Relaxed structures: Pb2HfSnO6

One point defect at a time was put into Pb2HfSnO6: Pb vacancy (site 1 of 2); Hf-on-Pb antisite (site 1 of 2). The perfect cell has 30 atoms. Its lattice was held, and the atoms relaxed.

Pb2HfSnO6 (R3), relaxed in HSE06 (VASP):
{"group": "R3", "cell": {"a": 5.792, "c": 14.328}, "sites": [["Hf", "3a", 0, 0, 0.503], ["O", "9b", 0.1387, 0.7917, 0.0736], ["O", "9b", 0.1415, 0.3467, 0.5746], ["Pb", "3a", 0, 0, 0.2752], ["Pb", "3a", 0, 0, 0.7731], ["Sn", "3a", 0, 0, 0.0014]]}

Pb2HfSnO6 (R3), relaxed in TM (VASP):
{"group": "R3", "cell": {"a": 5.801, "c": 14.196}, "sites": [["Hf", "3a", 0, 0, 0.5024], ["O", "9b", 0.1213, 0.7776, 0.0771], ["O", "9b", 0.1225, 0.3421, 0.5778], ["Pb", "3a", 0, 0, 0.2651], ["Pb", "3a", 0, 0, 0.7632], ["Sn", "3a", 0, 0, 0.0015]]}

A neutral Pb vacancy (site 1 of 2) in Pb2HfSnO6 (R3), 30-atom cell, relaxed in HSE06 (VASP):
29
Lattice="-5.792 0 0 -2.896 -5.016 0 0 0 14.3277" pbc="T T T"
O -2.128 -3.329 1.101
O -4.715 -1.509 1.101
O -1.845 -0.178 1.101
Pb -5.792 -3.344 1.742
Hf -2.896 -1.672 2.475
O -6.065 -4.914 3.389
O -4.296 -2.796 3.389
O -7.015 -2.323 3.389
Sn -5.792 -3.344 4.807
O -4.548 -4.395 6.034
O -7.324 -3.895 6.034
O -5.503 -1.741 6.034
Pb -2.896 -1.672 6.288
Hf 0 0 7.083
Pb -5.792 -3.344 8.192
O -3.166 -3.289 8.271
O -1.36 -1.097 8.271
O -4.162 -0.629 8.271
Sn -2.896 -1.672 9.556
O -1.618 -2.749 10.776
O -4.468 -2.24 10.776
O -2.602 -0.027 10.776
Pb 0 0 10.918
Hf -5.792 -3.344 11.941
Pb -2.896 -1.672 12.949
O -7.118 -4.53 13.044
O -4.102 -3.899 13.044
O -6.156 -1.603 13.044
Sn 0 0 14.308

A neutral Pb vacancy (site 1 of 2) in Pb2HfSnO6 (R3), 30-atom cell, relaxed in PBEsol (VASP):
29
Lattice="-5.7812 0 0 -2.8906 -5.0066 0 0 0 14.2003" pbc="T T T"
O -2.178 -3.285 1.066
O -4.646 -1.478 1.066
O -1.847 -0.244 1.066
Pb -5.781 -3.338 1.682
Hf -2.891 -1.669 2.447
O -6.078 -4.914 3.37
O -4.268 -2.807 3.37
O -6.997 -2.292 3.37
Sn -5.781 -3.338 4.763
O -4.564 -4.443 5.982
O -7.347 -3.839 5.982
O -5.433 -1.731 5.982
Pb -2.891 -1.669 6.18
Hf 0 0 7.025
Pb -5.781 -3.338 8.179
O -3.202 -3.298 8.211
O -1.324 -1.124 8.211
O -4.146 -0.585 8.211
Sn -2.891 -1.669 9.476
O -1.62 -2.788 10.665
O -4.495 -2.209 10.665
O -2.556 -0.009 10.665
Pb 0 0 10.773
Hf -5.781 -3.338 11.839
O -7.082 -4.533 12.939
O -4.095 -3.866 12.939
Pb -2.891 -1.669 12.914
O -6.166 -1.614 12.939
Sn 0 0 14.186

A neutral Pb vacancy (site 1 of 2) in Pb2HfSnO6 (R3), 30-atom cell, relaxed in r2SCAN (VASP):
29
Lattice="-5.7947 0 0 -2.8973 -5.0183 0 0 0 14.2677" pbc="T T T"
O -2.17 -3.313 1.088
O -4.681 -1.483 1.088
O -1.841 -0.223 1.088
Pb -5.795 -3.346 1.701
Hf -2.897 -1.673 2.468
O -6.088 -4.921 3.385
O -4.283 -2.812 3.385
O -7.013 -2.304 3.385
Sn -5.795 -3.346 4.786
O -4.561 -4.428 6.003
O -7.348 -3.873 6.003
O -5.474 -1.736 6.003
Pb -2.897 -1.673 6.214
Hf 0 0 7.046
Pb -5.795 -3.346 8.215
O -3.184 -3.303 8.249
O -1.342 -1.106 8.249
O -4.166 -0.609 8.249
Sn -2.897 -1.673 9.516
O -1.617 -2.77 10.718
O -4.488 -2.233 10.718
O -2.587 -0.015 10.718
Pb 0 0 10.804
Hf -5.795 -3.346 11.899
Pb -2.897 -1.673 12.944
O -7.105 -4.533 13.007
O -4.112 -3.887 13.007
O -6.168 -1.617 13.007
Sn 0 0 14.246

A neutral Pb vacancy (site 1 of 2) in Pb2HfSnO6 (R3), 30-atom cell, relaxed in TM (VASP):
29
Lattice="-5.8012 0 0 -2.9006 -5.024 0 0 0 14.1959" pbc="T T T"
O -2.2 -3.293 1.072
O -4.653 -1.472 1.072
O -1.849 -0.259 1.072
Pb -5.801 -3.349 1.645
Hf -2.901 -1.675 2.46
O -6.124 -4.929 3.369
O -4.272 -2.839 3.369
O -7.008 -2.28 3.369
Sn -5.801 -3.349 4.746
O -4.575 -4.45 5.97
O -7.368 -3.861 5.97
O -5.461 -1.737 5.97
Pb -2.901 -1.675 6.152
Hf 0 0 7.004
Pb -5.801 -3.349 8.2
O -3.193 -3.319 8.218
O -1.33 -1.106 8.218
O -4.178 -0.599 8.218
Sn -2.901 -1.675 9.468
O -1.615 -2.786 10.661
O -4.506 -2.232 10.661
O -2.581 -0.006 10.661
Pb 0 0 10.716
Hf -5.801 -3.349 11.854
Pb -2.901 -1.675 12.913
O -7.103 -4.535 12.96
O -4.123 -3.884 12.96
O -6.177 -1.629 12.96
Sn 0 0 14.193

A neutral Hf-on-Pb antisite (site 1 of 2) in Pb2HfSnO6 (R3), 30-atom cell, relaxed in HSE06 (VASP):
30
Lattice="-5.792 0 0 -2.896 -5.016 0 0 0 14.3277" pbc="T T T"
Sn 0 0 0.007
O -2.44 -3.233 0.922
O -4.475 -1.286 0.922
O -1.772 -0.497 0.922
Pb -5.792 -3.344 1.496
Hf -2.896 -1.672 2.37
O -3.335 -3.283 3.448
O -1.281 -1.247 3.448
O -4.071 -0.486 3.448
Hf 0 0 4.281
Sn -5.792 -3.344 4.751
O -4.363 -4.488 5.859
O -7.497 -4.009 5.859
O -5.515 -1.535 5.859
Pb -2.896 -1.672 6.244
Hf 0 0 7.34
O -3.133 -3.272 8.287
O -1.392 -1.077 8.287
O -4.163 -0.667 8.287
Pb -5.792 -3.344 8.735
Sn -2.896 -1.672 9.6
O -5.546 -4.943 10.618
O -7.3 -2.758 10.618
O -4.53 -2.331 10.618
Pb 0 0 11.071
Hf -5.792 -3.344 11.988
O -7.167 -4.446 12.991
O -4.15 -3.984 12.991
O -6.059 -1.602 12.991
Pb -2.896 -1.672 13.374

A neutral Hf-on-Pb antisite (site 1 of 2) in Pb2HfSnO6 (R3), 30-atom cell, relaxed in PBEsol (VASP):
30
Lattice="-5.7812 0 0 -2.8906 -5.0066 0 0 0 14.2003" pbc="T T T"
Sn 0 0 0.021
O -2.436 -3.219 0.941
O -4.461 -1.287 0.941
O -1.775 -0.5 0.941
Pb -5.781 -3.338 1.339
Hf -2.891 -1.669 2.354
O -3.378 -3.265 3.455
O -1.265 -1.293 3.455
O -4.029 -0.449 3.455
Hf 0 0 4.257
Sn -5.781 -3.338 4.637
O -4.379 -4.534 5.816
O -7.519 -3.954 5.816
O -5.446 -1.525 5.816
Pb -2.891 -1.669 6.097
Hf 0 0 7.279
O -3.199 -3.276 8.233
O -1.345 -1.133 8.233
O -4.128 -0.598 8.233
Pb -5.781 -3.338 8.58
Sn -2.891 -1.669 9.517
O -5.467 -4.937 10.547
O -7.323 -2.81 10.547
O -4.553 -2.266 10.547
Pb 0 0 10.92
Hf -5.781 -3.338 11.876
O -7.121 -4.461 12.909
O -4.138 -3.937 12.909
O -6.084 -1.616 12.909
Pb -2.891 -1.669 13.205

A neutral Hf-on-Pb antisite (site 1 of 2) in Pb2HfSnO6 (R3), 30-atom cell, relaxed in r2SCAN (VASP):
30
Lattice="-5.7947 0 0 -2.8973 -5.0183 0 0 0 14.2677" pbc="T T T"
Sn 0 0 0.011
O -2.451 -3.233 0.933
O -4.472 -1.279 0.933
O -1.769 -0.506 0.933
Pb -5.795 -3.346 1.412
Hf -2.897 -1.673 2.358
O -3.334 -3.273 3.466
O -1.293 -1.251 3.466
O -4.065 -0.495 3.466
Hf 0 0 4.27
Sn -5.795 -3.346 4.697
O -4.379 -4.5 5.844
O -7.503 -3.995 5.844
O -5.503 -1.542 5.844
Pb -2.897 -1.673 6.145
Hf 0 0 7.316
O -3.164 -3.281 8.266
O -1.371 -1.1 8.266
O -4.157 -0.638 8.266
Pb -5.795 -3.346 8.647
Sn -2.897 -1.673 9.558
O -5.519 -4.949 10.586
O -7.321 -2.783 10.586
O -4.544 -2.305 10.586
Pb 0 0 10.984
Hf -5.795 -3.346 11.934
O -7.155 -4.456 12.955
O -4.153 -3.969 12.955
O -6.076 -1.612 12.955
Pb -2.897 -1.673 13.281

A neutral Hf-on-Pb antisite (site 1 of 2) in Pb2HfSnO6 (R3), 30-atom cell, relaxed in TM (VASP):
30
Lattice="-5.8012 0 0 -2.9006 -5.024 0 0 0 14.1959" pbc="T T T"
Sn 0 0 0.036
O -2.489 -3.234 0.958
O -4.457 -1.251 0.958
O -1.756 -0.539 0.958
Pb -5.801 -3.349 1.12
Hf -2.901 -1.675 2.354
O -3.342 -3.253 3.519
O -1.313 -1.267 3.519
O -4.047 -0.503 3.519
Hf 0 0 4.276
Sn -5.801 -3.349 4.579
O -4.4 -4.507 5.838
O -7.505 -3.984 5.838
O -5.499 -1.557 5.838
Pb -2.901 -1.675 5.973
Hf 0 0 7.287
O -3.212 -3.301 8.26
O -1.336 -1.131 8.26
O -4.153 -0.592 8.26
Pb -5.801 -3.349 8.478
Sn -2.901 -1.675 9.512
O -5.486 -4.966 10.561
O -7.359 -2.814 10.561
O -4.559 -2.267 10.561
Pb 0 0 10.868
Hf -5.801 -3.349 11.843
O -7.136 -4.45 12.942
O -4.18 -3.955 12.942
O -6.087 -1.643 12.942
Pb -2.901 -1.675 13.164
